Relaxed structures: ScZnAlO4

In ScZnAlO4, one Al atom in 4 was replaced by Mg or Si. All runs used one cell of 28 atoms, in which the atoms and the lattice relaxed.

Si substituting for Al in ScZnAlO4 (R3m), 1 in 4, relaxed in PBEsol:
{"group": "R3m", "cell": {"a": 6.437, "c": 25.258}, "sites": [["Al", "9b", 0.0019, 0.501, 0.786], ["O", "3a", 0, 0, 0.1163], ["O", "3a", 0, 0, 0.2979], ["O", "3a", 0, 0, 0.7143], ["O", "3a", 0, 0, 0.8563], ["O", "9b", 0.1676, 0.3352, 0.6323], ["O", "9b", 0.1683, 0.3366, 0.1927], ["O", "9b", 0.17, 0.34, 0.0461], ["O", "9b", 0.1776, 0.3552, 0.451], ["Sc", "3a", 0, 0, 0.0081], ["Sc", "9b", 0.0021, 0.5011, 0.0047], ["Si", "3a", 0, 0, 0.7849], ["Zn", "3a", 0, 0, 0.22], ["Zn", "9b", 0.1671, 0.3342, 0.5546]]}
